Relaxed structures: Zr3N2O3

The amount of C in Zr3N2O3 was varied, by putting it in place of one N atom (4-fold site) in cells of 32 and 16 atoms. In each cell the atoms and the lattice relaxed.

Zr3N2O3 (Cmc21), relaxed in PBE (VASP):
{"group": "Cmc2_1", "cell": {"a": 3.985, "b": 10.783, "c": 10.85}, "sites": [["N", "4a", 0, 0.0483, 0.1134], ["N", "4a", 0, 0.292, 0.425], ["O", "4a", 0, 0.0427, 0.3826], ["O", "4a", 0, 0.2458, 0.74], ["O", "4a", 0, 0.3093, 0.0818], ["Zr", "4a", 0, 0.1351, 0.5604], ["Zr", "4a", 0, 0.1375, 0.9458], ["Zr", "4a", 0, 0.1841, 0.2512]]}

C substituting for N (4-fold site) in Zr3N2O3 (Cmc21), 12.5% C, spin-polarized, relaxed in PBE (VASP):
32
Lattice="2.0093 -5.3932 -0.0038 -8.0367 0.0002 -0.0003 4.018 -0.0079 -10.8221" pbc="T T T"
Zr -2.011 -3.939 -10.168
Zr 2.009 -3.929 -10.169
O -0.002 -3.346 -9.958
O 4.019 -3.349 -9.963
N -4.023 -0.542 -9.583
N 0.003 -0.519 -9.604
O -1.997 -2.747 -8.253
O 1.995 -2.726 -8.249
Zr -4.011 -1.998 -8.088
Zr -0.008 -1.982 -8.123
O -3.923 -0.471 -6.697
O -0.093 -0.474 -6.68
C -4.019 -3.219 -6.228
N 0.002 -3.123 -6.229
Zr -1.938 -3.943 -6.02
Zr 1.939 -3.932 -6.018
Zr -4.013 -1.479 -4.745
Zr -0.004 -1.455 -4.744
O -1.997 -2.037 -4.486
O 1.998 -2.033 -4.492
N -2.007 -4.873 -4.193
N 2.008 -4.865 -4.185
O -4.02 -2.661 -2.806
O 0.002 -2.663 -2.79
Zr -2.01 -3.398 -2.695
Zr 2.009 -3.396 -2.692
O -2.016 -4.929 -1.278
O 2.014 -4.94 -1.264
N -6.026 -2.24 -0.808
N -2.012 -2.231 -0.819
Zr -4.019 -1.48 -0.597
Zr 0 -1.498 -0.595

C substituting for N (4-fold site) in Zr3N2O3 (Cmc21), 25% C, spin-polarized, relaxed in PBE (VASP):
16
Lattice="-4.0374 0 0 -2.0187 -5.3918 0.0054 0 -0.0109 10.842" pbc="T T T"
Zr -2.019 -3.911 0.656
O -4.037 -3.333 0.846
N -4.037 -0.513 1.226
O -2.019 -2.697 2.55
Zr -4.037 -1.968 2.706
O -4.037 -0.5 4.16
C -4.037 -3.208 4.593
Zr -2.019 -3.95 4.824
Zr -4.037 -1.474 6.118
O -2.019 -2.042 6.369
N -2.019 -4.881 6.668
O -4.037 -2.671 8.057
Zr -2.019 -3.401 8.154
O -2.019 -4.94 9.578
N -2.019 -2.236 10.031
Zr -4.037 -1.497 10.242

C substituting for N (4-fold site) in Zr3N2O3 (Cmc21), 25% C, spin-polarized, relaxed in r2SCAN (VASP):
16
Lattice="-4.0273 0 0 -2.0136 -5.3731 0.0037 0 -0.0074 10.7819" pbc="T T T"
Zr -2.014 -3.894 0.66
O -4.027 -3.31 0.837
N -4.027 -0.51 1.224
O -2.014 -2.69 2.542
Zr -4.027 -1.959 2.689
O -4.027 -0.51 4.144
C -4.027 -3.208 4.557
Zr -2.014 -3.941 4.777
Zr -4.027 -1.464 6.098
O -2.014 -2.038 6.332
N -2.014 -4.858 6.625
O -4.027 -2.654 8.016
Zr -2.014 -3.387 8.105
O -2.014 -4.913 9.53
N -2.014 -2.22 9.973
Zr -4.027 -1.489 10.177
